Relaxed structures: CaTe

In CaTe, one Te atom in 16 was replaced by S or Br. All runs used one cell of 32 atoms, in which the atoms and the lattice relaxed.

S substituting for Te in CaTe (Fm-3m), 1 in 16, relaxed in PBE:
{"group": "Im-3m", "cell": {"a": 12.709}, "sites": [["Ca", "8c", 0.25, 0.25, 0.25], ["Ca", "12d", 0, 0.25, 0.5], ["Ca", "12e", 0, 0, 0.2375], ["S", "2a", 0, 0, 0], ["Te", "6b", 0, 0, 0.5], ["Te", "24h", 0, 0.2489, 0.2489]]}

Br substituting for Te in CaTe (Fm-3m), 1 in 16, relaxed in PBE:
{"group": "Im-3m", "cell": {"a": 12.743}, "sites": [["Br", "2a", 0, 0, 0], ["Ca", "8c", 0.25, 0.25, 0.25], ["Ca", "12d", 0, 0.25, 0.5], ["Ca", "12e", 0, 0, 0.255], ["Te", "6b", 0, 0, 0.5], ["Te", "24h", 0, 0.2484, 0.2484]]}
